Relaxed structures: IrPtCoAl3

A uniaxial stress strained IrPtCoAl3 along [100]. Positive strain is tensile. The atoms and the rest of the lattice relaxed, so that the only stress is the imposed one.

IrPtCoAl3 (P4mm), relaxed in PBEsol (VASP):
{"group": "P4mm", "cell": {"a": 2.867, "c": 9.518}, "sites": [["Al", "1b", 0.5, 0.5, 0.1535], ["Al", "1b", 0.5, 0.5, 0.4898], ["Al", "1b", 0.5, 0.5, 0.8567], ["Co", "1a", 0, 0, 0.0034], ["Ir", "1a", 0, 0, 0.3216], ["Pt", "1a", 0, 0, 0.6749]]}

IrPtCoAl3 (P4mm), -1.6% uniaxial strain along [100], relaxed in PBEsol (VASP):
{"group": "Pmm2", "cell": {"a": 2.821, "b": 2.864, "c": 9.634}, "sites": [["Al", "1d", 0.5, 0.5, 0.1537], ["Al", "1d", 0.5, 0.5, 0.4892], ["Al", "1d", 0.5, 0.5, 0.8572], ["Co", "1a", 0, 0, 0.0037], ["Ir", "1a", 0, 0, 0.3214], ["Pt", "1a", 0, 0, 0.6749]]}

IrPtCoAl3 (P4mm), -0.8% uniaxial strain along [100], relaxed in PBEsol (VASP):
{"group": "Pmm2", "cell": {"a": 2.844, "b": 2.866, "c": 9.575}, "sites": [["Al", "1d", 0.5, 0.5, 0.1536], ["Al", "1d", 0.5, 0.5, 0.4895], ["Al", "1d", 0.5, 0.5, 0.8569], ["Co", "1a", 0, 0, 0.0035], ["Ir", "1a", 0, 0, 0.3215], ["Pt", "1a", 0, 0, 0.6749]]}

IrPtCoAl3 (P4mm), +0.8% uniaxial strain along [100], relaxed in PBEsol (VASP):
{"group": "Pmm2", "cell": {"a": 2.866, "b": 2.89, "c": 9.462}, "sites": [["Al", "1d", 0.5, 0.5, 0.1437], ["Al", "1d", 0.5, 0.5, 0.5098], ["Al", "1d", 0.5, 0.5, 0.8466], ["Co", "1a", 0, 0, 0.9968], ["Ir", "1a", 0, 0, 0.6782], ["Pt", "1a", 0, 0, 0.325]]}

IrPtCoAl3 (P4mm), +1.6% uniaxial strain along [100], relaxed in PBEsol (VASP):
{"group": "Pmm2", "cell": {"a": 2.867, "b": 2.913, "c": 9.399}, "sites": [["Al", "1d", 0.5, 0.5, 0.1441], ["Al", "1d", 0.5, 0.5, 0.5092], ["Al", "1d", 0.5, 0.5, 0.8467], ["Co", "1a", 0, 0, 0.9971], ["Ir", "1a", 0, 0, 0.6778], ["Pt", "1a", 0, 0, 0.3251]]}

IrPtCoAl3 (P4mm), +1.6% uniaxial strain along [100], other dimensions held, relaxed in PBEsol (VASP):
{"group": "Pmm2", "cell": {"a": 2.867, "b": 2.913, "c": 9.518}, "sites": [["Al", "1d", 0.5, 0.5, 0.1437], ["Al", "1d", 0.5, 0.5, 0.51], ["Al", "1d", 0.5, 0.5, 0.8463], ["Co", "1a", 0, 0, 0.9967], ["Ir", "1a", 0, 0, 0.6782], ["Pt", "1a", 0, 0, 0.3251]]}
